Trigonal NbMo2S4Se2 from first principles

The starting structure is a calculated one from the Alexandria database (agm004562600).

We optimised the atoms and lattice with plane-wave r2SCAN+D3(BJ) in VASP, keeping the symmetry. We then ran the hybrid HSE06+D3(BJ) (VASP) on the result. For comparison we relaxed it with rev-vdW-DF2 (VASP) and BEEF-vdW (VASP).

Computing times, on virtual CPUs of a shared Intel Xeon server
Method | k-points | One run
r2SCAN+D3(BJ) (VASP) | 12×12×2 | not given
r2SCAN+D3(BJ) (GPAW) | 12×12×2 | 3.1 min on 8 CPUs
rev-vdW-DF2 (VASP) | 12×12×2 | not given
BEEF-vdW (VASP) | 12×12×2 | not given
LAK (VASP) | 12×12×2 | not given
HSE06+D3(BJ) (VASP) | 12×12×2 | not given
One run is the wall time to compute the 9-atom cell from scratch, at fixed geometry with those k-points, plus any analysis of its bands, orbitals and charges, which differs between methods. HSE06+D3(BJ) (VASP) takes its exact exchange from every second k-point along each axis.

A machine-learned potential finds that this structure, once disturbed, distorts and gains at least 12 meV per atom. The formation energy's elemental references include the S8 molecule. HSE06+D3(BJ) tends to make a metal's bands too wide and its moments too large, so a GGA is often nearer to measurement. BEEF-vdW is a GGA with nonlocal correlation for dispersion forces, fitted with surface chemistry in mind. The density of states is a broadened average over interpolated bands, and can be 20% or more from the value at the Fermi level itself.

Property | r2SCAN+D3(BJ) | HSE06+D3(BJ) | rev-vdW-DF2 | BEEF-vdW
Formation energy (eV/atom) | −0.971 | n/a | −0.929 | −0.831
Volume per atom (Å³) | 19.69 | n/a | 19.67 | 21.20
Density of states at E_F (states/eV per atom) | 0.29 | 0.20 | 0.36 | 0.33

It has no band gap in r2SCAN+D3(BJ), and the states at the Fermi level are mainly Nb d and Se p. It has none in HSE06+D3(BJ) either.

The crystal is trigonal, P3m1 (No. 156), with a = 3.259 Å, c = 19.269 Å. Its sites are S 1a (0, 0, 0.5930), 1a (0, 0, 0.7513), 1b (1/3, 2/3, 0.2767), 1b (1/3, 2/3, 0.4350); Se 1b (1/3, 2/3, 0.0900), 1b (1/3, 2/3, 0.9101); Nb 1a (0, 0, 0.9999); Mo 1a (0, 0, 0.3558), 1b (1/3, 2/3, 0.6722).